Relaxed structures: CaInCl3

One point defect at a time was put into CaInCl3: Cl vacancy (site 2 of 2); H interstitial. The perfect cell has 30 atoms. Its lattice was held, and the atoms relaxed.

A neutral Cl vacancy (site 2 of 2) in CaInCl3 (Cmcm), 30-atom cell, spin-polarized, relaxed in r2SCAN+rVV10:
29
Lattice="6.0483 6.6293 0 -6.0483 6.6293 0 0 0 10.3278" pbc="T T T"
Ca -1.992 6.588 0.054
Ca -0.025 13.217 0.054
Cl -4.032 8.361 0.431
Cl -0.022 8.41 0.541
Cl 4.054 8.41 0.541
In 2.016 9.948 2.374
In 0.065 3.545 2.493
In -2.081 10.174 2.493
Cl 2.016 5.912 2.601
Cl -2.031 5.73 2.652
Cl 0.015 12.36 2.652
Cl 0.023 8.463 4.747
Cl 4.009 8.463 4.747
Cl -4.032 8.235 4.784
Ca 2.016 6.646 5.213
Ca -1.905 6.664 5.187
Ca 5.938 6.664 5.187
Cl 0.039 4.833 5.577
Cl 3.994 4.833 5.577
In -2.307 3.484 7.378
In 0.291 10.113 7.378
Cl 0.034 0.658 7.779
In 2.016 2.967 7.849
Cl -2.051 7.287 7.779
Cl 2.016 7.59 7.752
Cl -4.032 4.773 10.02
Cl 0.043 4.83 9.988
Cl 3.989 4.83 9.988
Ca 2.016 6.678 10.307

A neutral Cl vacancy (site 2 of 2) in CaInCl3 (Cmcm), 30-atom cell, spin-polarized, relaxed in rVV10:
29
Lattice="6.0956 6.6735 0 -6.0956 6.6735 0 0 0 10.3438" pbc="T T T"
Ca -2.011 6.645 0.037
Ca -0.021 13.318 0.037
Cl -4.064 8.428 0.473
Cl -0.022 8.465 0.542
Cl 4.085 8.465 0.542
In 0.044 3.492 2.518
In 2.032 10.045 2.49
In -2.075 10.165 2.518
Cl -2.05 5.783 2.645
Cl 2.032 5.899 2.6
Cl 0.018 12.456 2.645
Cl -4.064 8.303 4.744
Cl 0.017 8.495 4.71
Cl 4.047 8.495 4.71
Ca -1.937 6.694 5.195
Ca 2.032 6.681 5.207
Ca 6.001 6.694 5.195
Cl 0.038 4.859 5.618
Cl 4.026 4.859 5.618
In -2.244 3.471 7.489
In 0.212 10.144 7.489
Cl -0.004 0.733 7.779
In 2.032 3.1 7.844
Cl -2.028 7.407 7.779
Cl 2.032 7.604 7.761
Cl 0.03 4.875 9.926
Cl 4.033 4.875 9.926
Cl -4.064 4.834 9.982
Ca 2.032 6.717 10.333

A neutral H interstitial in CaInCl3 (Cmcm), 30-atom cell, spin-polarized, relaxed in r2SCAN+rVV10:
31
Lattice="6.0483 6.6293 0 -6.0483 6.6293 0 0 0 10.3278" pbc="T T T"
Ca -5.993 6.62 0.09
Ca -1.963 6.573 0.096
Ca 2.069 6.91 0.053
Cl -3.967 8.43 0.272
Cl -0.111 8.531 0.476
Cl 4.211 8.561 0.507
In 0.247 3.61 2.65
Cl -1.964 5.675 2.65
Cl 2.05 6.161 2.65
In 2.055 10.047 2.65
In -2.124 10.32 2.65
Cl 0.093 12.394 2.65
Cl -0.111 8.531 4.824
Cl 4.211 8.561 4.793
Cl -3.967 8.43 5.028
Ca -5.993 6.62 5.21
Ca -1.963 6.573 5.205
Ca 2.069 6.91 5.247
Cl 3.981 4.999 5.544
Cl -3.994 4.792 5.64
Cl 0.212 4.93 5.556
Cl 0.022 0.683 7.814
In 1.582 3.059 7.814
In -2.023 3.353 7.814
Cl -1.794 7.023 7.814
Cl 2.054 7.775 7.814
H -2.622 9.805 7.814
In -0.578 9.757 7.814
Cl -3.994 4.792 9.988
Cl 0.212 4.93 10.072
Cl 3.981 4.999 10.084

A neutral H interstitial in CaInCl3 (Cmcm), 30-atom cell, spin-polarized, relaxed in rVV10:
31
Lattice="6.0956 6.6735 0 -6.0956 6.6735 0 0 0 10.3438" pbc="T T T"
Ca 0.016 0.118 0.067
Ca -2.018 6.603 0.097
Ca 2.05 6.834 0.067
Cl -3.963 8.521 0.409
Cl -0.091 8.53 0.463
Cl 4.096 8.62 0.556
In 0.133 3.492 2.654
Cl -2.013 5.712 2.654
Cl 2.015 6.031 2.654
In 1.964 10.153 2.654
In -2.034 10.332 2.654
Cl 0.058 12.66 2.654
Cl -0.091 8.53 4.845
Cl 4.096 8.62 4.753
Cl -3.963 8.521 4.899
Ca 0.016 0.118 5.242
Ca -2.018 6.603 5.212
Ca 2.05 6.834 5.241
Cl 0.133 4.893 5.64
Cl 4.066 5.045 5.622
Cl -4.139 4.888 5.673
Cl -0.005 0.964 7.826
In 1.946 3.219 7.826
In -2.09 3.431 7.826
Cl -1.91 7.037 7.826
Cl 2.042 7.669 7.826
H -2.217 9.803 7.826
In -0.221 9.804 7.826
Cl -4.139 4.888 9.98
Cl 0.133 4.893 10.013
Cl 4.066 5.045 10.031
